Crystal record: BaSrZrSnO6 (I4/mmm)

This crystal was modelled from Ba2ZrSnO6 (P4/mmm; itself made from BaZrO3 by substitution) by replacing 50% of the Ba by Sr in an ordered pattern.

How was it computed?
The geometry is from PBEsol (420 eV cutoff) under symmetry constraints. Single-point runs followed with the hybrid PBE0+D3(BJ). Values from the machine-learned potential MACE-MPA-0 follow a separate relaxation.

Computing times, on virtual CPUs of a shared Intel Xeon (Granite Rapids) server
Method | k-points | One run
PBEsol | 4×4×4 | 37 s on 1 CPU
r2SCAN | 4×4×4 | 41 s on 1 CPU
PBE0+D3(BJ) | 2×2×2 | 2 min on 1 CPU
MACE-MPA-0 | n/a | under 1 s on 1 CPU
One run is the wall time to compute the 20-atom cell from scratch, at fixed geometry with those k-points, plus any analysis of its bands, orbitals and charges, which differs between methods.

A machine-learned potential finds that this structure, once disturbed, distorts and gains at least 8 meV per atom.

Where are the atoms?
{"space_group": "I4/mmm (No. 139)", "abc_angstrom": [5.849, 5.849, 16.397], "angles": [90, 90, 90], "sites": [["O", "8g", 0, 0.5, 0.1262], ["O", "8h", 0.2537, 0.2537, 0], ["O", "8f", 0.25, 0.25, 0.25], ["Zr", "4c", 0, 0.5, 0], ["Sn", "4d", 0, 0.5, 0.25], ["Ba", "4e", 0, 0, 0.1275], ["Sr", "4e", 0, 0, 0.3747]]}

Zr has 6 O at 2.07 Å; Sn has 6 O at 2.03 to 2.07 Å.

What is known of its stability?
At 0 K, PBEsol finds it unstable, with imaginary vibration at the zone centre (down to 127i cm⁻¹).

What does the calculation predict?
Band gap (eV): PBEsol gives 2.56, PBE0+D3(BJ) gives 4.99
Formation energy (eV/atom): PBEsol gives −2.830, MACE-MPA-0 gives −2.848
Volume per atom (Å³): PBEsol gives 14.02, MACE-MPA-0 gives 14.69
Harmonic-mean electron mass (m_e): PBEsol gives 0.318

In PBEsol the gap is nearly direct in this ordered cell; the valence edge is mainly O p.